Crystal record: MgCo3O4 (P4/mmm)

This crystal was derived from CdZn3O4 (P4/mmm; itself made from ZnO by substitution) by replacing Cd by Mg, then replacing Zn by Co.

PBEsol: plane-wave DFT (our DFT code), gave the structure
MACE-MPA-0: machine-learned potential, relaxed for itself
optB88-vdW: plane-wave DFT (VASP), relaxed for itself

Computing times, on virtual CPUs of a shared Intel Xeon (Granite Rapids) server
Method | k-points | One run
PBEsol (our DFT code) | 11×11×4 | 84 s on 1 CPU
optB88-vdW (VASP) | 11×11×4 | not given
MACE-MPA-0 | n/a | under 1 s on 1 CPU
One run is the wall time to compute the 8-atom cell from scratch, at fixed geometry with those k-points, plus any analysis of its bands, orbitals and charges, which differs between methods.

The density of states is a broadened average over interpolated bands, and can be 20% or more from the value at the Fermi level itself. PBEsol often misses the gap of magnetic compounds like this one. Bulk MgCo3O4 was computed with parallel spins. At its relaxed geometry under PBEsol, the lower of two antiparallel starts ends about 140 meV per magnetic atom lower, so the moment, gap and stability given are not the ground state's.

Property | PBEsol | MACE-MPA-0 | optB88-vdW
Formation energy (eV/atom) | −1.078 | n/a | n/a
Spin moment per atom (μB) | 1.01 | n/a | 0.91
Volume per atom (Å³) | 9.09 | 10.16 | 9.27
Bulk modulus (GPa) | n/a | 139 | n/a
Density of states at E_F (states/eV per atom) | 1.41 | n/a | 1.51
Highest phonon at Γ (cm⁻¹) | 467 | 404 | n/a

It has no band gap in PBEsol, and the states at the Fermi level are mainly Co d. The force field rigid-ion Morse disagrees on the highest TO phonon at Γ, giving 641 cm⁻¹.

At 0 K, PBEsol finds it unstable against strain.

The crystal is tetragonal, P4/mmm (No. 123), with a = 2.961 Å, c = 8.297 Å. Its sites are O 2g (0, 0, 0.249), 1d (1/2, 1/2, 1/2), 1c (1/2, 1/2, 0); Co 2h (1/2, 1/2, 0.255), 1b (0, 0, 1/2); Mg 1a (0, 0, 0).